Relaxed structures: TiRh

Biaxial strain was applied to TiRh in the (001) plane. Positive strain is tensile. The atoms and the rest of the lattice relaxed, so that the only stress is the imposed one.

TiRh (P4/mmm), unstable to distortion according to a learned potential, relaxed in PW91 (GPAW):
{"group": "P4/mmm", "cell": {"a": 2.955, "c": 3.439}, "sites": [["Rh", "1a", 0, 0, 0], ["Ti", "1d", 0.5, 0.5, 0.5]]}

TiRh (P4/mmm), +1.2% biaxial strain in the (001) plane, relaxed in r2SCAN (VASP):
{"group": "P4/mmm", "cell": {"a": 2.976, "c": 3.357}, "sites": [["Rh", "1a", 0, 0, 0], ["Ti", "1d", 0.5, 0.5, 0.5]]}

TiRh (P4/mmm), +1.2% biaxial strain in the (001) plane, relaxed in PBE (Quantum ESPRESSO):
{"group": "P4/mmm", "cell": {"a": 2.987, "c": 3.383}, "sites": [["Rh", "1a", 0, 0, 0], ["Ti", "1d", 0.5, 0.5, 0.5]]}

TiRh (P4/mmm), +1.2% biaxial strain in the (001) plane, relaxed in PW91 (GPAW):
{"group": "P4/mmm", "cell": {"a": 2.991, "c": 3.378}, "sites": [["Rh", "1a", 0, 0, 0], ["Ti", "1d", 0.5, 0.5, 0.5]]}

TiRh (P4/mmm), +2.4% biaxial strain in the (001) plane, relaxed in r2SCAN (VASP):
{"group": "P4/mmm", "cell": {"a": 3.012, "c": 3.287}, "sites": [["Rh", "1a", 0, 0, 0], ["Ti", "1d", 0.5, 0.5, 0.5]]}

TiRh (P4/mmm), +2.4% biaxial strain in the (001) plane, relaxed in PBE (Quantum ESPRESSO):
{"group": "P4/mmm", "cell": {"a": 3.022, "c": 3.312}, "sites": [["Rh", "1a", 0, 0, 0], ["Ti", "1d", 0.5, 0.5, 0.5]]}

TiRh (P4/mmm), +2.4% biaxial strain in the (001) plane, relaxed in PW91 (GPAW):
{"group": "P4/mmm", "cell": {"a": 3.026, "c": 3.309}, "sites": [["Rh", "1a", 0, 0, 0], ["Ti", "1d", 0.5, 0.5, 0.5]]}

TiRh (P4/mmm), +3.6% biaxial strain in the (001) plane, relaxed in r2SCAN (VASP):
{"group": "P4/mmm", "cell": {"a": 3.047, "c": 3.217}, "sites": [["Rh", "1a", 0, 0, 0], ["Ti", "1d", 0.5, 0.5, 0.5]]}

TiRh (P4/mmm), +3.6% biaxial strain in the (001) plane, relaxed in PBE (Quantum ESPRESSO):
{"group": "P4/mmm", "cell": {"a": 3.058, "c": 3.242}, "sites": [["Rh", "1a", 0, 0, 0], ["Ti", "1d", 0.5, 0.5, 0.5]]}

TiRh (P4/mmm), +3.6% biaxial strain in the (001) plane, relaxed in PW91 (GPAW):
{"group": "P4/mmm", "cell": {"a": 3.062, "c": 3.24}, "sites": [["Rh", "1a", 0, 0, 0], ["Ti", "1d", 0.5, 0.5, 0.5]]}

TiRh (P4/mmm), +3.6% biaxial strain in the (001) plane, other dimensions held, relaxed in r2SCAN (VASP):
{"group": "P4/mmm", "cell": {"a": 3.047, "c": 3.413}, "sites": [["Rh", "1a", 0, 0, 0], ["Ti", "1d", 0.5, 0.5, 0.5]]}

TiRh (P4/mmm), +3.6% biaxial strain in the (001) plane, other dimensions held, relaxed in PBE (Quantum ESPRESSO):
{"group": "P4/mmm", "cell": {"a": 3.058, "c": 3.443}, "sites": [["Rh", "1a", 0, 0, 0], ["Ti", "1d", 0.5, 0.5, 0.5]]}

TiRh (P4/mmm), +3.6% biaxial strain in the (001) plane, other dimensions held, relaxed in PW91 (GPAW):
{"group": "P4/mmm", "cell": {"a": 3.062, "c": 3.439}, "sites": [["Rh", "1a", 0, 0, 0], ["Ti", "1d", 0.5, 0.5, 0.5]]}
